Relaxed structures from a DFT study of As on Ti's site in BaTiO3 (P4mm)

They can include metastable forms and reference structures, such as a clean host or a free molecule. Learned potentials proposed many of the starting structures, and made any amorphous part.

A periodic cell (AsBa12O36Ti11, charge +1), relaxed in r2SCAN:
60
Lattice="-3.972 -7.944 -4.1134 3.972 -7.944 4.1134 -7.944 3.972 4.1134" pbc="T T T"
Ti -6.037 -5.958 -2.147
O -1.98 -11.886 -2.011
O -3.965 -9.913 -2.009
O -5.937 -7.941 -2.005
O -1.984 -7.8 -2.012
O -7.897 -5.961 -2.017
O -3.79 -5.955 -2.005
O -1.978 -4.108 -2.008
Ba -3.963 -7.928 -0.037
Ba -7.957 -3.961 -0.008
Ba -3.965 -3.989 -0.039
O -1.963 -13.901 0.121
O -5.965 -9.926 0.109
O -1.983 -9.92 0.102
O -5.944 -5.954 0.104
O -1.981 -5.958 0.124
O -9.923 -5.942 0.128
O -5.972 -1.986 0.13
O -1.98 -1.997 0.105
Ti -5.982 -9.93 1.935
Ti -2.022 -9.939 1.949
Ti -5.975 -5.962 1.948
As -9.927 -1.984 1.926
Ti -1.934 -1.99 1.943
Ti -9.918 -6.013 1.958
Ti -2.013 -5.97 1.966
Ti -5.89 -1.991 1.965
O -5.949 -11.916 2.105
O -1.962 -11.917 2.108
O -7.945 -9.929 2.098
O -3.96 -9.933 2.093
O 0.028 -9.946 2.113
O 1.993 -7.969 2.105
O -5.957 -7.938 2.1
O -1.974 -7.945 2.114
O -3.961 -5.954 2.105
O 0.029 -5.958 2.116
O -7.946 -5.943 2.103
O -5.972 -3.963 2.117
O -1.98 -3.958 2.114
O -8.108 -1.985 2.105
O -4 -1.982 2.095
O -5.964 -0.006 2.119
Ba -7.929 -11.901 4.1
Ba -7.935 -7.953 4.1
Ba -3.991 -7.951 4.095
Ba -0.014 -7.939 4.08
Ba -7.962 -3.959 4.074
Ba -3.983 -3.98 4.082
Ba -0.014 -3.98 4.081
Ba -7.952 -0.021 4.077
Ba -3.98 0.002 4.088
O -5.957 -5.971 4.243
O -1.987 -5.962 4.236
O -5.968 -1.988 4.226
O -5.954 -9.925 4.266
Ti -2.064 -5.959 6.075
Ti -6.007 -5.918 6.072
Ti -5.978 -1.999 6.065
O -3.96 -5.974 6.224

A periodic cell (AsBa12O36Ti11, charge -1), relaxed in r2SCAN:
60
Lattice="-3.972 -7.944 -4.1134 3.972 -7.944 4.1134 -7.944 3.972 4.1134" pbc="T T T"
Ti -5.996 -5.96 -2.162
O -2.03 -8.051 -2.099
O -3.985 -5.972 -2.095
O -1.968 -11.93 -2.009
O -3.948 -9.97 -2.015
O -5.921 -7.939 -2.002
O -7.902 -5.945 -1.996
Ba -3.964 -11.902 -0.009
Ba -7.923 -7.946 -0.017
Ba -3.954 -7.943 -0.006
Ba -7.921 -3.973 -0.011
Ba -3.934 -3.99 -0.035
O -1.985 -13.895 0.103
O -5.924 -9.918 0.133
O -1.982 -9.913 0.124
O -9.929 -6.008 0.066
O -5.91 -5.963 0.115
O -5.871 -2.003 0.066
O -1.969 -1.989 0.112
O -2.01 -5.974 0.312
Ti -9.953 -5.987 1.926
As -10.078 -2.04 1.88
Ti -5.917 -1.992 1.931
O 1.955 -11.761 2.036
Ti -5.97 -9.927 1.983
Ti -1.99 -9.913 1.99
Ti -5.947 -5.945 1.982
Ti -1.98 -1.995 1.965
O -5.925 -11.914 2.126
O -1.951 -11.917 2.112
O -7.917 -9.925 2.107
O -3.948 -9.93 2.135
O 0.009 -9.877 2.084
O -5.934 -7.95 2.129
O 2.004 -7.905 2.105
O -7.923 -5.955 2.084
Ti -2.004 -5.958 2.084
O 0.035 -5.957 2.137
O -5.878 -3.99 2.088
O -7.712 -2.006 2.062
O -3.885 -1.989 2.122
O -5.883 0.015 2.093
O -1.98 -7.962 2.173
O -3.968 -5.978 2.184
O -1.969 -3.962 2.16
Ba -7.976 -3.921 4.047
Ba -7.984 -0.059 4.04
Ba -3.985 -7.959 4.131
Ba -7.961 -7.905 4.066
Ba 0.017 -7.942 4.09
Ba -3.97 -3.956 4.109
O -6.005 -9.948 4.194
O -5.972 -5.896 4.182
O -5.925 -1.978 4.222
O -1.96 -5.955 4.251
Ti -6.007 -5.937 6.035
Ti -2.015 -5.97 6.109
Ti -5.974 -1.986 6.068
O -3.938 -5.947 6.201
Ba -3.997 -4.007 8.166

A periodic cell (AsBa12O36Ti11, atomic moments summing to 0.9 μB), relaxed in r2SCAN:
60
Lattice="-3.972 -7.944 -4.1134 3.972 -7.944 4.1134 -7.944 3.972 4.1134" pbc="T T T"
Ti -6.005 -5.96 -2.156
O -3.889 -5.962 -2.056
O -1.965 -11.898 -2.013
O -3.935 -9.927 -2.012
O -5.918 -7.938 -2.003
O -7.888 -5.954 -2.008
Ba -3.956 -7.934 -0.019
Ba -7.932 -3.973 -0.021
Ba -3.951 -3.988 -0.03
O -1.964 -13.898 0.11
O -5.939 -9.92 0.121
O -1.974 -9.912 0.114
O -9.918 -5.967 0.093
O -5.92 -5.96 0.11
O -5.911 -1.997 0.095
O -1.969 -1.997 0.108
O -1.984 -5.965 0.241
Ti -5.979 -9.927 1.95
Ti -9.948 -5.99 1.939
As -10.011 -2.025 1.897
Ti -5.959 -1.99 1.943
Ti -2.006 -9.923 1.971
Ti -2.006 -5.957 2.043
Ti -5.968 -5.95 1.966
Ti -1.994 -1.991 1.956
O -5.929 -11.914 2.118
O -1.948 -11.922 2.11
O 1.99 -11.891 2.062
O -7.915 -9.927 2.111
O -3.946 -9.931 2.114
O 0.029 -9.92 2.097
O -1.966 -7.959 2.148
O -5.937 -7.949 2.117
O 2.006 -7.941 2.105
O -3.956 -5.966 2.148
O 0.045 -5.956 2.135
O -7.924 -5.944 2.093
O -5.913 -3.978 2.102
O -1.961 -3.959 2.144
O -9.931 -3.94 2.051
O -7.848 -1.998 2.063
O -3.923 -1.985 2.107
O -5.914 0.006 2.106
Ba -3.98 -7.952 4.107
Ba -7.951 -7.927 4.076
Ba 0.005 -7.947 4.091
Ba -3.981 -3.967 4.096
Ba 0.005 -3.965 4.092
Ba -7.96 -3.945 4.069
Ba -7.963 -0.036 4.066
Ba -3.97 0 4.088
O -1.965 -5.957 4.242
O -5.959 -5.938 4.209
O -5.942 -1.984 4.23
O -5.959 -9.935 4.253
Ti -6.005 -5.96 6.05
Ti -2.035 -5.964 6.092
Ti -5.979 -2.003 6.073
O -3.94 -5.962 6.212
Ba -3.982 -3.99 8.185

A periodic cell (AsBa12O36Ti11, charge +1), relaxed in r2SCAN:
60
Lattice="-3.972 -7.944 -4.1134 3.972 -7.944 4.1134 -7.944 3.972 4.1134" pbc="T T T"
Ti -5.983 -5.948 -2.153
O -1.972 -11.845 -2.029
O -3.954 -9.903 -2.021
O -5.932 -7.925 -2.003
As -1.982 -5.961 -2.041
O -7.89 -5.933 -2.027
O -3.879 -5.932 -2.034
O -1.96 -3.991 -2.027
O -1.974 -5.943 -0.214
Ba -3.949 -11.89 -0.005
Ba -3.938 -7.895 -0.018
Ba -0.03 -7.91 -0.017
O -9.915 -5.939 0.044
Ba -3.942 -3.985 -0.012
Ba -0.03 -3.998 -0.007
Ba -7.94 -3.928 -0.009
O -1.976 -13.876 0.108
O -5.945 -9.912 0.111
O -1.971 -9.907 0.105
O -5.945 -5.937 0.122
O -5.944 -1.96 0.118
O -1.963 -1.972 0.11
Ti -5.962 -9.91 1.928
Ti -1.946 -1.974 1.948
Ti -2.01 -9.936 1.956
Ti -9.912 -5.98 1.967
Ti -5.959 -5.948 1.957
Ti -5.926 -1.992 1.955
O -5.935 -11.893 2.102
O -1.954 -11.884 2.116
O -7.931 -9.907 2.106
O -3.955 -9.904 2.105
O 0.036 -9.912 2.105
O -5.948 -7.928 2.119
O -1.962 -7.905 2.088
O 2.007 -7.928 2.103
O -7.946 -5.928 2.093
O -3.943 -5.939 2.09
O 0.007 -5.936 2.09
O -1.968 -3.966 2.088
O -9.915 -3.889 2.069
O -5.957 -3.943 2.12
O -8 -1.964 2.086
O -3.984 -1.968 2.104
O -5.942 0.046 2.104
Ti -1.994 -5.958 2.229
Ba -7.922 -11.865 4.123
Ba -7.928 -7.956 4.107
Ba -3.99 -7.964 4.122
Ba 0.018 -7.947 4.117
O -1.969 -5.94 4.113
Ba -3.972 -3.948 4.1
Ba -3.949 0.009 4.081
O -5.944 -5.935 4.233
O -5.953 -1.962 4.238
O -5.939 -9.903 4.37
Ti -6.011 -5.965 6.074
Ti -5.96 -2.015 6.08
Ti -2.035 -5.956 6.213
O -3.916 -5.938 6.203

A periodic cell (AsBa12O36Ti11, charge -1), relaxed in r2SCAN:
60
Lattice="-3.972 -7.944 -4.1134 3.972 -7.944 4.1134 -7.944 3.972 4.1134" pbc="T T T"
Ti -5.975 -5.967 -2.171
O -4.067 -5.968 -2.076
O -1.986 -11.926 -2.007
O -3.969 -9.952 -2.016
O -5.963 -7.951 -2.005
O -7.952 -5.951 -1.996
Ba -3.94 -4.002 -0.051
Ba -3.972 -11.9 -0.009
Ba -3.956 -7.927 -0.027
Ba -7.924 -3.988 -0.032
O -2.01 -13.897 0.091
O -5.941 -9.912 0.126
O -1.988 -9.914 0.116
O -9.941 -6.006 0.072
O -5.94 -5.965 0.119
O -5.898 -2.008 0.075
O -1.984 -1.99 0.111
O -1.998 -5.969 0.313
Ti -9.948 -5.983 1.931
As -9.974 -2.031 1.889
Ti -5.938 -1.999 1.931
Ti -5.97 -9.925 1.972
Ti -1.996 -9.921 1.978
Ti -5.959 -5.952 1.976
O -9.947 -4.072 2.017
O -7.799 -2.011 2.034
Ti -1.992 -1.996 1.962
O -5.945 -11.906 2.122
O -1.987 -11.909 2.105
O -7.928 -9.921 2.112
O -3.963 -9.922 2.122
O -0.002 -9.892 2.088
O -5.945 -7.946 2.127
O 1.989 -7.907 2.107
O -7.938 -5.968 2.09
Ti -2.008 -5.957 2.083
O 0.019 -5.953 2.145
O -5.916 -3.985 2.092
O -3.931 -1.996 2.112
O -5.928 -0.001 2.093
O -1.99 -7.959 2.169
O -3.984 -5.968 2.168
O -1.983 -3.957 2.163
Ba -7.961 -7.922 4.082
Ba -3.979 -7.944 4.112
Ba 0.004 -7.949 4.093
Ba -3.982 -3.956 4.105
Ba -7.978 -3.937 4.064
Ba -7.987 -0.042 4.052
Ba -3.97 -0.007 4.09
O -5.974 -9.944 4.213
O -1.977 -5.954 4.249
O -5.978 -5.899 4.185
O -5.956 -1.98 4.224
Ti -5.989 -5.939 6.041
O -5.968 -7.801 6.148
Ti -1.997 -5.966 6.106
Ti -5.989 -1.985 6.078
O -3.959 -5.934 6.206
Ba -3.997 -3.994 8.181

A periodic cell (AsBa26O78Ti25, charge +1), relaxed in r2SCAN:
130
Lattice="11.9159 3.972 0 0 11.9159 -4.1134 3.972 0 12.3402" pbc="T T T"
Ti 2.013 9.855 -2.146
Ti 5.966 9.929 -2.149
Ti 9.933 9.917 -2.148
Ti 9.995 13.898 -2.147
O 1.985 8.002 -2
O 5.951 7.961 -1.992
O 7.943 9.946 -1.993
O 11.924 9.949 -1.991
O 3.96 9.957 -1.994
O 5.938 11.934 -1.99
O 9.928 11.938 -1.988
O 1.986 12.083 -2.014
O 7.902 13.91 -2.004
O 11.916 13.928 -1.995
Ba 3.969 3.962 -0.009
Ba 7.942 3.973 -0.029
Ba 7.932 7.947 -0.021
Ba 11.911 7.938 -0.005
Ba 3.977 7.952 -0.021
Ba 3.959 11.942 -0.038
Ba 7.941 11.915 -0.015
Ba 11.906 11.921 -0.019
O 1.985 1.99 0.107
O 5.946 1.989 0.134
O 1.987 5.952 0.133
O 5.956 5.958 0.136
O 9.941 5.959 0.134
O 1.984 9.95 0.112
O 5.953 9.934 0.13
O 9.928 9.93 0.13
O 9.928 13.904 0.117
As 1.985 1.989 1.89
Ti 6.039 1.985 1.971
Ti 1.951 6.035 1.971
Ti 5.89 5.958 1.971
Ti 9.85 5.958 1.974
Ti 5.943 9.939 1.965
Ti 9.912 9.929 1.967
Ti 1.978 10 1.957
Ti 9.926 13.909 1.955
O 3.803 1.991 2.099
O 1.984 3.812 2.1
O 5.946 3.97 2.127
O 9.941 3.978 2.126
O 3.975 5.937 2.119
O 7.987 5.953 2.111
O 12.083 5.961 2.1
O 1.987 7.894 2.105
O 5.96 7.929 2.124
O 9.95 7.932 2.123
O 3.963 9.913 2.117
O 7.946 9.921 2.116
O 11.93 9.91 2.117
O 5.956 11.909 2.12
O 9.937 11.906 2.114
O 7.945 13.895 2.106
O 11.928 13.888 2.114
O 13.903 15.866 2.134
Ba 3.953 3.953 4.081
Ba 7.943 3.972 4.104
Ba 11.929 4 4.08
Ba 11.924 7.93 4.081
Ba 3.97 7.951 4.103
Ba 7.941 7.95 4.099
Ba 3.973 11.911 4.103
Ba 7.948 11.912 4.091
Ba 11.907 11.922 4.101
O 5.938 1.986 4.224
O 5.962 5.955 4.23
O 9.95 5.958 4.223
O 5.957 9.929 4.244
O 9.932 9.929 4.237
O 13.904 9.911 4.218
O 9.93 13.903 4.24
O 13.901 13.896 4.237
O 1.985 1.987 4.302
Ti 5.944 1.986 6.068
Ti 5.949 5.952 6.068
Ti 9.932 5.963 6.071
Ti 13.895 5.989 6.107
Ti 5.956 9.924 6.083
Ti 9.927 9.928 6.074
Ti 13.893 9.931 6.066
Ti 9.922 13.894 6.078
Ti 13.9 13.906 6.076
O 5.961 3.965 6.229
O 9.936 3.966 6.226
O 3.977 5.955 6.223
O 7.954 5.952 6.218
O 11.915 5.953 6.25
O 5.96 7.94 6.231
O 9.934 7.941 6.231
O 13.905 7.95 6.249
O 3.974 9.929 6.232
O 7.947 9.928 6.23
O 11.924 9.93 6.227
O 5.959 11.92 6.224
O 9.933 11.92 6.229
O 13.905 11.912 6.224
O 11.917 13.906 6.235
O 3.98 1.98 6.251
Ba 3.971 3.974 8.208
Ba 7.949 3.968 8.198
Ba 11.907 3.972 8.216
Ba 3.971 7.929 8.198
Ba 7.949 7.93 8.198
Ba 11.912 7.945 8.214
Ba 7.946 11.92 8.217
Ba 11.926 11.912 8.201
O 5.962 1.984 8.358
O 5.961 5.959 8.358
O 9.925 5.959 8.356
O 13.901 5.958 8.361
O 5.958 9.944 8.36
O 9.931 9.933 8.356
O 13.904 9.934 8.356
O 13.903 13.904 8.36
Ti 5.957 1.954 10.185
Ti 5.96 5.888 10.193
Ti 9.924 5.948 10.193
Ti 13.902 5.954 10.199
O 3.975 1.995 10.338
O 7.941 1.992 10.338
O 5.958 3.988 10.337
O 9.926 3.982 10.344
O 13.902 3.977 10.345
O 13.902 7.957 10.348
O 7.935 5.976 10.351
O 11.914 5.968 10.351
Ba 3.977 0.007 12.329

A periodic cell (AsBa26O78Ti25, charge -1), relaxed in r2SCAN:
130
Lattice="11.9159 3.972 0 0 11.9159 -4.1134 3.972 0 12.3402" pbc="T T T"
O 6.014 13.895 -4.052
Ti 1.955 9.892 -2.187
Ti 5.946 9.95 -2.152
Ti 9.911 13.909 -2.157
Ti 9.912 9.94 -2.148
O 1.912 11.855 -2.101
O 1.986 7.938 -2.02
O 5.941 7.937 -1.994
O 3.969 9.949 -2.013
O 7.952 9.906 -2.001
O 11.915 9.925 -2.001
O 6.027 11.883 -2.016
O 9.936 11.903 -1.998
O 8.017 13.898 -1.98
O 11.927 13.878 -2.009
Ba 3.931 3.947 0
Ba 7.925 3.971 -0.045
Ba 3.964 7.971 -0.034
Ba 7.923 7.959 -0.027
Ba 11.9 7.958 -0.032
Ba 7.946 11.917 -0.014
Ba 11.896 11.938 -0.027
Ba 3.946 11.951 -0.045
O 1.913 1.924 0.057
O 1.973 6.029 0.065
O 5.947 5.963 0.111
O 9.891 5.961 0.087
O 5.949 9.948 0.11
O 9.92 9.938 0.116
O 1.98 9.97 0.112
O 9.933 13.916 0.128
As 1.812 1.838 1.881
Ti 5.984 1.982 1.927
Ti 9.857 5.949 1.934
Ti 1.954 5.995 1.927
O 11.874 5.903 2.014
Ti 5.906 5.953 1.955
Ti 1.977 9.937 1.966
Ti 5.944 9.931 1.96
Ti 9.926 9.935 1.961
Ti 9.911 13.904 1.975
O 4.205 1.952 2.095
O 6.001 4.004 2.093
O 9.927 3.976 2.102
O 1.944 4.204 2.084
O 3.99 6.006 2.093
O 7.962 5.979 2.105
O 9.95 7.948 2.103
O 1.985 8.029 2.125
O 5.967 7.964 2.104
O 7.941 9.94 2.109
O 3.979 9.958 2.107
O 11.88 10.011 2.097
O 5.959 11.93 2.112
O 9.905 11.938 2.116
O 11.903 13.93 2.115
Ba 3.913 3.921 4.036
Ba 7.94 3.976 4.097
Ba 11.9 3.969 4.116
Ba 7.939 7.944 4.084
Ba 11.941 7.93 4.071
Ba 3.964 7.952 4.092
Ba 3.968 11.907 4.106
Ba 7.935 11.918 4.092
Ba 11.904 11.93 4.094
O 5.98 1.992 4.245
O 5.941 5.95 4.208
O 9.945 5.964 4.226
O 5.956 9.927 4.218
O 9.928 9.924 4.218
O 13.894 9.959 4.236
O 9.916 13.908 4.235
O 13.897 13.904 4.234
O 1.937 1.97 4.42
Ti 5.943 1.982 6.08
Ti 5.95 5.942 6.053
Ti 9.935 5.957 6.079
Ti 5.952 9.918 6.067
Ti 9.93 9.923 6.062
Ti 13.902 9.909 6.07
Ti 9.91 13.906 6.091
Ti 13.881 13.885 6.069
O 7.943 2.006 6.239
O 5.947 3.983 6.224
O 9.915 3.99 6.231
Ti 13.89 5.936 6.19
O 3.963 5.964 6.218
O 7.924 5.963 6.21
O 5.95 7.939 6.207
O 9.918 7.952 6.222
O 3.97 9.922 6.211
O 7.94 9.925 6.213
O 11.903 9.933 6.218
O 5.95 11.9 6.209
O 9.921 11.911 6.216
O 13.893 11.929 6.233
O 11.914 13.901 6.207
O 3.986 1.996 6.261
O 13.892 3.98 6.299
O 11.871 5.969 6.288
O 13.89 7.981 6.263
Ba 15.836 15.843 8.147
Ba 3.968 3.982 8.215
Ba 7.93 3.978 8.211
Ba 11.892 3.969 8.232
Ba 3.959 7.929 8.187
Ba 7.937 7.935 8.188
Ba 11.896 7.953 8.221
Ba 7.946 11.907 8.188
Ba 11.919 11.907 8.187
O 5.952 9.894 8.308
O 9.926 9.924 8.342
O 13.897 13.894 8.336
O 5.956 1.986 8.35
O 5.95 5.954 8.353
O 9.898 5.961 8.354
O 13.884 5.972 8.364
O 13.896 9.934 8.351
Ti 5.934 1.977 10.192
Ti 5.942 5.961 10.205
Ti 9.902 5.969 10.197
Ti 13.885 5.966 10.211
O 3.954 1.979 10.326
O 9.91 3.965 10.347
O 13.884 3.974 10.338
O 11.895 5.959 10.339
O 7.934 1.979 10.351
O 5.949 3.956 10.353
O 7.931 5.95 10.351
O 13.899 7.939 10.351

A periodic cell (AsBa26O78Ti25, atomic moments summing to 0.9 μB), relaxed in r2SCAN:
130
Lattice="11.9159 3.972 0 0 11.9159 -4.1134 3.972 0 12.3402" pbc="T T T"
O 5.982 13.895 -4.025
Ti 1.961 9.861 -2.164
Ti 9.9 13.903 -2.152
Ti 5.94 9.939 -2.15
Ti 9.909 9.93 -2.149
O 1.96 11.977 -2.05
O 5.941 7.943 -1.993
O 1.979 7.973 -2.01
O 7.94 9.923 -1.997
O 11.917 9.932 -1.998
O 3.957 9.954 -1.999
O 5.987 11.904 -2.005
O 9.932 11.915 -1.997
O 7.986 13.908 -1.993
O 11.928 13.911 -1.999
Ba 3.946 3.954 -0.017
Ba 7.922 3.967 -0.031
Ba 7.918 7.948 -0.024
Ba 11.888 7.947 -0.03
Ba 3.956 7.954 -0.025
Ba 3.945 11.935 -0.034
Ba 7.934 11.918 -0.02
Ba 11.895 11.925 -0.025
O 1.96 1.975 0.138
O 1.972 5.985 0.095
O 5.942 5.958 0.123
O 9.914 5.957 0.103
O 5.943 9.937 0.12
O 9.916 9.929 0.12
O 1.978 9.952 0.118
O 9.926 13.907 0.126
As 1.857 1.908 1.902
Ti 5.936 1.974 1.938
Ti 1.933 5.964 1.939
Ti 5.871 5.946 1.961
Ti 9.836 5.952 1.95
Ti 1.968 9.94 1.965
Ti 5.936 9.93 1.961
Ti 9.907 9.929 1.959
Ti 9.911 13.905 1.965
O 4.092 1.978 2.082
O 1.962 4.041 2.071
O 5.981 3.991 2.108
O 9.941 3.987 2.112
O 3.977 5.962 2.105
O 7.976 5.965 2.107
O 11.963 5.951 2.064
O 1.979 7.947 2.111
O 5.957 7.942 2.115
O 9.943 7.938 2.113
O 3.968 9.929 2.112
O 7.937 9.926 2.114
O 11.901 9.949 2.105
O 5.953 11.914 2.118
O 9.917 11.912 2.115
O 11.909 13.9 2.116
O 13.892 15.87 2.159
Ba 3.928 3.933 4.066
Ba 7.93 3.966 4.092
Ba 11.906 3.971 4.102
Ba 3.953 7.941 4.087
Ba 7.933 7.944 4.09
Ba 11.921 7.929 4.085
Ba 3.96 11.899 4.099
Ba 7.939 11.908 4.09
Ba 11.904 11.917 4.089
O 5.955 1.983 4.24
O 5.943 5.949 4.221
O 9.941 5.957 4.228
O 5.949 9.926 4.235
O 9.926 9.922 4.23
O 13.893 9.923 4.235
O 9.917 13.9 4.237
O 13.894 13.891 4.237
O 1.96 1.975 4.37
Ti 5.935 1.978 6.072
Ti 5.944 5.941 6.06
Ti 9.928 5.956 6.073
Ti 5.948 9.909 6.076
Ti 9.925 9.92 6.068
Ti 13.891 9.909 6.071
Ti 9.917 13.892 6.081
Ti 13.886 13.882 6.076
O 7.941 1.987 6.232
O 5.949 3.971 6.227
O 9.919 3.972 6.23
Ti 13.883 5.949 6.163
O 3.966 5.953 6.22
O 7.932 5.955 6.218
O 5.949 7.939 6.221
O 9.92 7.944 6.227
O 3.968 9.924 6.221
O 7.936 9.926 6.224
O 11.905 9.929 6.224
O 5.949 11.919 6.227
O 9.918 11.913 6.225
O 13.893 11.917 6.23
O 11.909 13.899 6.22
O 3.978 1.983 6.258
O 11.886 5.958 6.272
O 13.891 7.96 6.263
Ba 3.961 3.974 8.21
Ba 7.938 3.969 8.204
Ba 11.897 3.962 8.224
Ba 3.956 7.927 8.197
Ba 7.936 7.932 8.199
Ba 11.898 7.946 8.221
Ba 7.935 11.903 8.2
Ba 11.911 11.909 8.199
Ba 15.852 15.858 8.185
O 5.953 1.982 8.347
O 5.949 9.921 8.335
O 13.896 13.898 8.343
O 5.95 5.954 8.358
O 9.907 5.958 8.356
O 13.891 5.958 8.36
O 9.92 9.927 8.352
O 13.893 9.932 8.354
Ti 5.944 1.956 10.166
Ti 5.946 5.909 10.198
Ti 9.911 5.958 10.194
Ti 13.886 5.954 10.212
O 3.969 1.985 10.338
O 7.927 1.983 10.349
O 5.948 3.971 10.345
O 9.913 3.971 10.345
O 13.891 3.972 10.341
O 11.902 5.96 10.343
O 13.896 7.943 10.345
O 7.927 5.959 10.351

A periodic cell (AsBa12O36Ti11, charge -1), relaxed in r2SCAN:
60
Lattice="-3.972 -7.944 -4.1134 3.972 -7.944 4.1134 -7.944 3.972 4.1134" pbc="T T T"
Ti -5.985 -5.956 -2.16
O -1.978 -11.921 -2.015
O -3.956 -9.947 -2.028
O -1.991 -8.026 -1.984
O -5.971 -7.933 -2.015
O -4.07 -5.962 -1.972
O -7.959 -5.943 -2.021
O -1.98 -3.839 -1.975
As -2.016 -6.007 -1.947
O -5.951 -9.93 0
Ba -4.005 -7.97 -0.003
Ba -7.967 -3.952 -0.032
Ba -3.972 -3.95 -0.016
O -1.99 -13.886 0.094
O -1.959 -9.945 0.093
O -9.925 -5.96 0.089
O -1.99 -5.984 0.075
O -5.979 -5.932 0.1
O -5.951 -1.982 0.085
O -1.973 -1.954 0.118
Ti -2.004 -9.939 1.946
Ti -5.978 -5.951 1.945
Ti -5.958 -1.981 1.948
Ti -5.975 -9.931 2.031
O -3.946 -9.922 2.039
Ti -9.939 -5.979 1.959
Ti -2.002 -5.963 2.019
Ti -1.999 -1.972 2.014
O -1.99 -11.898 2.108
O 0.002 -9.897 2.093
O -5.956 -7.923 2.051
O -1.987 -7.939 2.098
O 1.997 -7.905 2.104
O -7.929 -5.967 2.102
O -3.959 -5.971 2.089
O -0.011 -5.957 2.084
O -5.93 -3.977 2.096
O -1.985 -3.999 2.081
O -7.832 -2.005 2.134
O -3.958 -1.992 2.089
O -5.941 0.012 2.087
O -5.956 -9.946 3.907
Ba -7.923 -7.965 4.101
Ba -4.01 -7.969 4.093
Ba 0.008 -7.946 4.086
Ba -7.933 -3.982 4.096
Ba -3.965 -3.959 4.075
Ba -0.012 -3.961 4.085
Ba -7.958 0.015 4.087
Ba -3.965 -0.004 4.075
O -1.988 -5.98 4.165
O -5.953 -5.939 4.211
O -5.956 -1.975 4.216
Ti -2.003 -5.956 6.053
Ti -5.973 -5.946 6.085
O -1.982 -3.993 6.144
Ti -5.957 -1.986 6.065
O -3.943 -5.93 6.201
O -3.986 -1.979 6.157
Ba -3.972 -3.96 8.209

A periodic cell (AsBa12O36Ti11, charge +1), relaxed in HSE06:
60
Lattice="-3.972 -7.944 -4.1134 3.972 -7.944 4.1134 -7.944 3.972 4.1134" pbc="T T T"
Ti -6.071 -5.961 -2.169
O -1.989 -7.78 -2.053
O -1.98 -11.877 -2.018
O -3.962 -9.914 -2.002
O -5.929 -7.935 -1.995
O -7.884 -5.963 -2.009
O -3.757 -5.95 -2.021
O -1.977 -4.128 -2.046
Ba -3.953 -7.919 -0.058
Ba -3.94 -4.001 -0.066
Ba -7.945 -3.962 -0.024
O -1.966 -13.901 0.144
O -5.96 -9.919 0.146
O -1.98 -9.908 0.126
O -9.927 -5.961 0.142
O -5.93 -5.947 0.131
O -5.953 -1.994 0.15
O -1.966 -2.008 0.137
O -1.979 -5.954 0.258
As -9.931 -1.986 1.818
Ti -6.008 -9.932 1.938
Ti -2.049 -9.932 1.935
Ti -9.915 -6.05 1.929
Ti -5.968 -5.968 1.935
Ti -5.84 -1.999 1.937
Ti -1.905 -2.006 1.934
Ti -2.032 -5.977 2.003
O -5.953 -11.925 2.109
O -1.949 -11.918 2.112
O -7.936 -9.925 2.094
O -3.932 -9.931 2.098
O 0.058 -9.941 2.121
O -1.963 -7.954 2.149
O 1.999 -7.966 2.102
O -5.958 -7.922 2.101
O -7.953 -5.942 2.097
O -3.973 -5.948 2.144
O -5.978 -3.954 2.127
O -8.15 -1.987 2.083
O -4.004 -1.983 2.1
O -5.968 -0.014 2.132
O 0.062 -5.953 2.153
O -1.971 -3.932 2.155
Ba -8 -3.943 4.036
Ba -7.984 -0.049 4.039
Ba -3.989 -7.958 4.086
Ba -7.955 -7.946 4.094
Ba -0.01 -7.948 4.082
Ba -3.983 -3.965 4.07
Ba -0.024 -3.97 4.096
Ba -3.963 -0.013 4.065
O -5.959 -9.924 4.182
O -5.965 -5.955 4.262
O -1.989 -5.966 4.273
O -5.985 -1.989 4.253
Ti -6.029 -5.884 6.042
Ti -2.091 -5.964 6.072
Ti -6.005 -2.003 6.051
O -3.949 -5.976 6.23
Ba -3.972 -3.957 8.21

A periodic cell (AsBa12O36Ti11, charge -1), relaxed in HSE06:
60
Lattice="-3.972 -7.944 -4.1134 3.972 -7.944 4.1134 -7.944 3.972 4.1134" pbc="T T T"
Ti -6.019 -5.96 -2.188
O -2.043 -8.011 -2.114
O -3.977 -6.026 -2.095
O -1.951 -11.897 -1.997
O -3.926 -9.97 -2.008
O -5.925 -7.946 -1.989
O -7.869 -5.944 -1.984
Ba -3.932 -3.995 -0.076
Ba -3.971 -11.894 -0.011
Ba -3.994 -7.962 0.015
Ba -7.912 -3.981 -0.046
O -1.993 -13.888 0.117
O -9.934 -6.022 0.087
O -5.84 -2.011 0.077
O -1.969 -1.968 0.148
O -5.915 -9.92 0.169
O -1.98 -9.899 0.156
O -5.899 -5.97 0.151
O -2.023 -6.005 0.332
Ti -9.974 -6.032 1.894
As -10.103 -2.169 1.875
Ti -5.901 -1.99 1.905
Ti -6.007 -9.933 1.981
Ti -2.012 -9.892 1.979
Ti -5.961 -5.926 1.977
Ti -1.995 -1.993 1.952
O -5.911 -11.918 2.118
O -1.92 -11.93 2.12
O 1.991 -11.653 2.075
O -7.898 -9.918 2.106
O 0.013 -9.836 2.077
O 2.019 -7.862 2.115
Ti -2.043 -5.958 2.071
O -7.919 -5.934 2.087
O 0.049 -5.941 2.128
O -5.849 -4 2.081
O -7.65 -2.031 2.075
O -3.865 -1.991 2.147
O -5.876 0.028 2.084
O -3.919 -9.934 2.155
O -5.93 -7.96 2.15
O -1.986 -7.962 2.199
O -3.96 -5.988 2.21
O -1.965 -3.961 2.16
Ba -7.985 -3.931 4.03
Ba -8.02 -0.07 3.992
Ba -4.02 -7.976 4.122
Ba -7.959 -7.917 4.072
Ba 0.004 -7.934 4.081
Ba -3.97 -3.951 4.084
Ba -3.947 0 4.081
O -6.01 -10 4.189
O -5.986 -5.865 4.179
O -5.924 -1.962 4.249
O -1.942 -5.952 4.258
Ti -6.044 -5.918 6.009
Ti -2.04 -5.966 6.074
Ti -6.011 -1.995 6.052
O -3.901 -5.921 6.188
Ba -4.02 -4.011 8.146
